Relaxed structures: BaSnF6

Films of BaSnF6 with (001) faces were cut to different thicknesses. Each has the bulk's composition, and bare surfaces. Indices refer to the conventional cell of the ordered crystal (Fm-3m). The in-plane lattice was held at the bulk's, and all atoms relaxed.

BaSnF6 (Fm-3m), relaxed in LDA (SIESTA):
{"group": "Fm-3m", "cell": {"a": 8.987}, "sites": [["Ba", "4a", 0, 0, 0], ["F", "24e", 0, 0, 0.2797], ["Sn", "4b", 0, 0, 0.5]]}

The (001) surface of BaSnF6 (Fm-3m), 4.5 Å film, relaxed in HSE06 (VASP):
8
Lattice="6.4483 0 0 0 6.4483 0 0 0 16.9701" pbc="T T F"
F 0 0 6.565
Sn 0 0 8.485
F 1.433 1.433 8.485
F 5.016 1.433 8.485
Ba 3.224 3.224 8.485
F 1.433 5.016 8.485
F 5.016 5.016 8.485
F 0 0 10.405

The (001) surface of BaSnF6 (Fm-3m), 4.5 Å film, relaxed in PBEsol (Quantum ESPRESSO):
8
Lattice="6.4381 0 0 0 6.4381 0 0 0 16.9701" pbc="T T F"
F 0 0 6.559
Sn 0 0 8.485
F 1.438 1.438 8.485
F 5 1.438 8.485
Ba 3.219 3.219 8.485
F 1.438 5 8.485
F 5 5 8.485
F 0 0 10.411

The (001) surface of BaSnF6 (Fm-3m), 4.5 Å film, relaxed in r2SCAN (VASP):
8
Lattice="6.4458 0 0 0 6.4458 0 0 0 16.9701" pbc="T T F"
F 0 0 6.557
Sn 0 0 8.485
F 1.433 1.433 8.485
F 5.013 1.433 8.485
Ba 3.223 3.223 8.485
F 1.433 5.013 8.485
F 5.013 5.013 8.485
F 0 0 10.413

The (001) surface of BaSnF6 (Fm-3m), 4.5 Å film, relaxed in LDA (SIESTA):
8
Lattice="6.355 0 0 0 6.355 0 0 0 16.9701" pbc="T T F"
F 0 0 6.564
Sn 0 0 8.485
F 1.436 1.436 8.485
F 4.919 1.436 8.485
Ba 3.177 3.177 8.485
F 1.436 4.919 8.485
F 4.919 4.919 8.485
F 0 0 10.406

The (001) surface of BaSnF6 (Fm-3m), 9.1 Å film, relaxed in HSE06 (VASP):
16
Lattice="6.4483 0 0 0 6.4483 0 0 0 21.5062" pbc="T T F"
F 0 0 6.447
Sn 0 0 8.361
F 1.41 1.41 8.463
F 5.039 1.41 8.463
F 1.41 5.039 8.463
F 5.039 5.039 8.463
Ba 3.224 3.224 8.638
F 0 0 10.359
F 3.224 3.224 11.148
Ba 0 0 12.868
F 1.814 1.814 13.044
F 4.634 1.814 13.044
F 1.814 4.634 13.044
F 4.634 4.634 13.044
Sn 3.224 3.224 13.146
F 3.224 3.224 15.06

The (001) surface of BaSnF6 (Fm-3m), 9.1 Å film, relaxed in PBEsol (Quantum ESPRESSO):
16
Lattice="6.4381 0 0 0 6.4381 0 0 0 21.5062" pbc="T T F"
F 0 0 6.439
Sn 0 0 8.359
F 1.415 1.415 8.465
F 5.023 1.415 8.465
F 1.415 5.023 8.465
F 5.023 5.023 8.465
Ba 3.219 3.219 8.649
F 0 0 10.363
F 3.219 3.219 11.143
Ba 0 0 12.857
F 1.804 1.804 13.041
F 4.634 1.804 13.041
F 1.804 4.634 13.041
F 4.634 4.634 13.041
Sn 3.219 3.219 13.147
F 3.219 3.219 15.067

The (001) surface of BaSnF6 (Fm-3m), 9.1 Å film, relaxed in r2SCAN (VASP):
16
Lattice="6.4458 0 0 0 6.4458 0 0 0 21.5062" pbc="T T F"
F 0 0 6.456
Sn 0 0 8.377
F 1.411 1.411 8.476
F 5.035 1.411 8.476
F 1.411 5.035 8.476
F 5.035 5.035 8.476
Ba 3.223 3.223 8.62
F 0 0 10.377
F 3.223 3.223 11.129
Ba 0 0 12.886
F 1.812 1.812 13.03
F 4.634 1.812 13.03
F 1.812 4.634 13.03
F 4.634 4.634 13.03
Sn 3.223 3.223 13.129
F 3.223 3.223 15.051

The (001) surface of BaSnF6 (Fm-3m), 9.1 Å film, relaxed in LDA (SIESTA):
16
Lattice="6.355 0 0 0 6.355 0 0 0 21.5062" pbc="T T F"
F 0 0 6.449
Sn 0 0 8.364
F 1.413 1.413 8.491
F 4.942 1.413 8.491
F 1.413 4.942 8.491
F 4.942 4.942 8.491
Ba 3.177 3.177 8.698
F 0 0 10.368
F 3.177 3.177 11.139
Ba 0 0 12.808
F 1.764 1.764 13.015
F 4.591 1.764 13.015
F 1.764 4.591 13.015
F 4.591 4.591 13.015
Sn 3.177 3.177 13.142
F 3.177 3.177 15.057

The (001) surface of BaSnF6 (Fm-3m), 13.6 Å film, relaxed in HSE06 (VASP):
24
Lattice="6.4483 0 0 0 6.4483 0 0 0 26.0422" pbc="T T F"
F 0 0 6.514
Sn 0 0 8.433
F 1.412 1.412 8.5
F 5.037 1.412 8.5
Ba 3.224 3.224 8.53
F 1.412 5.037 8.5
F 5.037 5.037 8.5
F 0 0 10.419
F 3.224 3.224 11.044
Ba 0 0 13.021
F 1.83 1.83 13.021
F 4.618 1.83 13.021
Sn 3.224 3.224 13.021
F 1.83 4.618 13.021
F 4.618 4.618 13.021
F 3.224 3.224 14.999
F 0 0 15.623
F 1.412 1.412 17.542
F 5.037 1.412 17.542
Ba 3.224 3.224 17.513
F 1.412 5.037 17.542
F 5.037 5.037 17.542
Sn 0 0 17.609
F 0 0 19.528

The (001) surface of BaSnF6 (Fm-3m), 13.6 Å film, relaxed in PBEsol (Quantum ESPRESSO):
24
Lattice="6.4381 0 0 0 6.4381 0 0 0 26.0422" pbc="T T F"
F 0 0 6.524
Sn 0 0 8.449
F 1.417 1.417 8.518
F 5.021 1.417 8.518
Ba 3.219 3.219 8.54
F 1.417 5.021 8.518
F 5.021 5.021 8.518
F 0 0 10.441
F 3.219 3.219 11.038
Ba 0 0 13.021
F 1.821 1.821 13.021
F 4.617 1.821 13.021
Sn 3.219 3.219 13.021
F 1.821 4.617 13.021
F 4.617 4.617 13.021
F 3.219 3.219 15.004
F 0 0 15.601
F 1.417 1.417 17.524
F 5.021 1.417 17.524
Ba 3.219 3.219 17.502
F 1.417 5.021 17.524
F 5.021 5.021 17.524
Sn 0 0 17.593
F 0 0 19.518

The (001) surface of BaSnF6 (Fm-3m), 13.6 Å film, relaxed in r2SCAN (VASP):
24
Lattice="6.4458 0 0 0 6.4458 0 0 0 26.0422" pbc="T T F"
F 0 0 6.518
Sn 0 0 8.445
F 1.413 1.413 8.512
F 5.033 1.413 8.512
Ba 3.223 3.223 8.523
F 1.413 5.033 8.512
F 5.033 5.033 8.512
F 0 0 10.433
F 3.223 3.223 11.039
Ba 0 0 13.021
F 1.826 1.826 13.021
F 4.619 1.826 13.021
Sn 3.223 3.223 13.021
F 1.826 4.619 13.021
F 4.619 4.619 13.021
F 3.223 3.223 15.004
F 0 0 15.609
F 1.413 1.413 17.53
F 5.033 1.413 17.53
Ba 3.223 3.223 17.519
F 1.413 5.033 17.53
F 5.033 5.033 17.53
Sn 0 0 17.598
F 0 0 19.524

The (001) surface of BaSnF6 (Fm-3m), 13.6 Å film, relaxed in LDA (SIESTA):
24
Lattice="6.355 0 0 0 6.355 0 0 0 26.0422" pbc="T T F"
F 0 0 6.595
Sn 0 0 8.517
F 1.415 1.415 8.594
F 4.94 1.415 8.594
Ba 3.177 3.177 8.59
F 1.415 4.94 8.594
F 4.94 4.94 8.594
F 0 0 10.506
F 3.177 3.177 11.038
Ba 0 0 13.021
F 1.781 1.781 13.021
F 4.574 1.781 13.021
Sn 3.177 3.177 13.021
F 1.781 4.574 13.021
F 4.574 4.574 13.021
F 3.177 3.177 15.004
F 0 0 15.537
F 1.415 1.415 17.448
F 4.94 1.415 17.448
F 1.415 4.94 17.448
F 4.94 4.94 17.448
Sn 0 0 17.525
Ba 3.177 3.177 17.452
F 0 0 19.447
